Crystal record: Mg2CdZnSe4 (Pm)

Mg2CdZnSe4 was derived from Mg2CdZnTe4 (Pm; itself made from CdTe by substitution) by replacing Te by Se.

The geometry is from PBEsol (VASP, 450 eV cutoff) under symmetry constraints. Single-point runs followed with the hybrid HSE06@PBE (GPAW). Values from the machine-learned potential PET-OMat-S follow a separate relaxation.

Property | Method and value
Band gap (eV) | PBEsol gives 1.33, HSE06@PBE gives 2.36
Formation energy (eV/atom) | PBEsol gives −0.899, PET-OMat-S gives −0.949
Volume per atom (Å³) | PBEsol gives 25.67, PET-OMat-S gives 26.81
Mean static permittivity | PBEsol gives 9.0
Bulk modulus (GPa) | PBEsol gives 52, PET-OMat-S gives 47
Harmonic-mean electron mass (m_e) | PBEsol gives 0.121

In PBEsol the gap is direct; the valence edge is mainly Se p. Local-orbital PBE+D3(BJ) in the program CP2K has no result, as it failed a test of convergence.

At 0 K, PBEsol finds no imaginary vibration at the zone centre.

data_Mg2CdZnSe4
_symmetry_space_group_name_H-M 'Pm'
_symmetry_Int_Tables_number 6
_cell_length_a 7.215
_cell_length_b 4.17
_cell_length_c 7.244
_cell_angle_alpha 90
_cell_angle_beta 109.55
_cell_angle_gamma 90
loop_
_atom_site_label
_atom_site_fract_x
_atom_site_fract_y
_atom_site_fract_z
Mg1 0.001 0 0.999
Mg2 0.0025 0.5 0.5022
Zn1 0.4985 0.5 0.9991
Cd1 0.5003 0 0.5024
Se1 0.6264 0.5 0.3589
Se2 0.6196 0 0.8888
Se3 0.1162 0 0.3715
Se4 0.1354 0.5 0.8782

Mg has 4 Se at 2.54 to 2.60 Å; Zn has 4 Se at 2.46 to 2.49 Å; Cd has 4 Se at 2.61 to 2.64 Å.

Computing times, on virtual CPUs of a shared server
Method | k-points | One run
PBEsol (VASP) | 3×5×3 | not given
SCAN (GPAW) | 3×5×3 | 6.4 min on 2 CPUs
HSE06@PBE (GPAW) | 2×3×2 | 90 s on 2 CPUs
PET-OMat-S | n/a | under 1 s on 1 CPU
One run is the wall time to compute the 8-atom cell from scratch, at fixed geometry with those k-points, plus any analysis of its bands, orbitals and charges, which differs between methods.